Monoclinic Sr6STeSe4 from first principles

Sr6STeSe4 was built from Ba6SSe5 (C2/m) by replacing 20% of the Se by Te in an ordered pattern, then replacing Ba by Sr.

The geometry is from r2SCAN (our DFT code, 500 eV cutoff) under symmetry constraints. Single-point runs followed with the hybrid HSE06 (VASP). Values from PBEsol (our DFT code) and the machine-learned potential PET-MAD-S 1.6 follow a separate relaxation.

Computing times, on virtual CPUs of a shared AMD EPYC server
Method | k-points | One run
r2SCAN (our DFT code) | 4×4×3 | 76 s on 1 CPU
PBEsol (our DFT code) | 4×4×3 | 42 s on 1 CPU
SCAN (VASP) | 4×4×3 | not given
HSE06 (VASP) | 2×2×2 | not given
HSEsol (VASP) | 2×2×2 | not given
PET-MAD-S 1.6 | n/a | under 1 s on 1 CPU
One run is the wall time to compute the 12-atom cell from scratch, at fixed geometry with those k-points, plus any analysis of its bands, orbitals and charges, which differs between methods.

Spin-orbit coupling is left out of the properties listed below, though the crystal holds Te. The formation energy's elemental references include the S8 molecule.

The crystal is monoclinic, C2/m (No. 12), with a = 7.731 Å, b = 13.388 Å, c = 7.720 Å, β = 109.3°. Its sites are S 2d (0, 1/2, 1/2); Te 2a (0, 0, 0); Se 4g (0, 0.3327, 0), 4h (0, 0.1650, 1/2); Sr 4i (0.737, 0, 0.259), 8j (0.260, 0.1692, 0.257). Sr has 1 S at 3.01 to 3.13, 4 Se at 3.10 to 3.18 and 1 Te at 3.24 to 3.29 Å.

At 0 K, r2SCAN finds no imaginary vibration at the zone centre.

Property | r2SCAN | HSE06 | PBEsol | PET-MAD-S 1.6
Band gap (eV) | 2.52 | 2.94 | 1.91 | n/a
Formation energy (eV/atom) | −2.323 | n/a | −2.028 | −2.346
Volume per atom (Å³) | 31.42 | n/a | 30.22 | 31.31
Mean static permittivity | 10.9 | n/a | 11.9 | n/a
Bulk modulus (GPa) | n/a | n/a | 44 | 44
Harmonic-mean hole mass (m_e) | 0.48 | n/a | 0.41 | n/a
Mean electronic permittivity | 4.75 | n/a | 5.48 | n/a
Shear modulus (GPa) | n/a | n/a | 28 | 29

In r2SCAN the gap is indirect; the valence edge is mainly Se p and Te p; the conduction edge is mainly Sr d.